Relaxed structures: Ga2AlP2Sb

Films of Ga2AlP2Sb with (100) faces were cut to different thicknesses. Each has the bulk's composition, and bare surfaces. Indices refer to the conventional cell of the ordered crystal (I-4m2). The in-plane lattice was held at the bulk's, and all atoms relaxed.

The (100) surface of Ga2AlP2Sb (I-4m2), 4.1 Å film, relaxed in PBE (VASP):
12
Lattice="4.0636 0 0 0 17.1396 0 0 0 15.0323" pbc="T T F"
Sb 0 12.181 5.576
P 0 1.575 6.08
Al 2.032 0.484 6.634
Ga 0 14.522 6.795
Ga 2.032 11.438 7.048
P 0 6.934 7.512
P 2.032 15.504 7.521
Ga 0 2.868 7.985
Ga 2.032 5.952 8.238
Al 0 9.053 8.399
P 2.032 10.145 8.952
Sb 2.032 3.611 9.457

The (100) surface of Ga2AlP2Sb (I-4m2), 6.1 Å film, relaxed in PBE (VASP):
18
Lattice="4.0636 0 0 0 17.1396 0 0 0 17.0645" pbc="T T F"
Sb 0 12.911 6.074
P 0 1.225 6.368
P 0 7.336 6.396
Al 2.032 0.127 6.922
Ga 2.032 6.166 6.863
Ga 2.032 11.51 6.89
Ga 0 2.327 8.532
Sb 2.032 4.052 8.532
Al 0 8.448 8.532
P 2.032 9.791 8.532
Ga 0 14.135 8.532
P 2.032 15.526 8.532
Al 2.032 0.127 10.143
Ga 2.032 6.166 10.201
Ga 2.032 11.51 10.175
P 0 1.225 10.696
P 0 7.336 10.668
Sb 0 12.911 10.99

The (100) surface of Ga2AlP2Sb (I-4m2), 8.1 Å film, relaxed in PBE (VASP):
24
Lattice="4.0636 0 0 0 17.1396 0 0 0 19.0968" pbc="T T F"
Sb 0 12.851 6.192
P 0 1.111 6.273
P 0 7.505 6.376
Ga 2.032 6.336 6.82
Al 2.032 0.116 7
Ga 2.032 11.548 7.178
Ga 0 2.488 8.219
Sb 2.032 4.16 8.317
Al 0 8.507 8.532
Ga 0 14.238 8.515
P 2.032 15.592 8.654
P 2.032 9.816 8.768
P 0 1.246 10.329
P 0 7.022 10.443
Ga 2.032 5.668 10.582
Al 2.032 17.077 10.564
Sb 0 12.73 10.779
Ga 2.032 11.058 10.878
Ga 0 2.978 11.918
Al 0 8.686 12.097
Ga 0 14.906 12.277
P 2.032 16.075 12.721
P 2.032 9.681 12.824
Sb 2.032 4.281 12.905
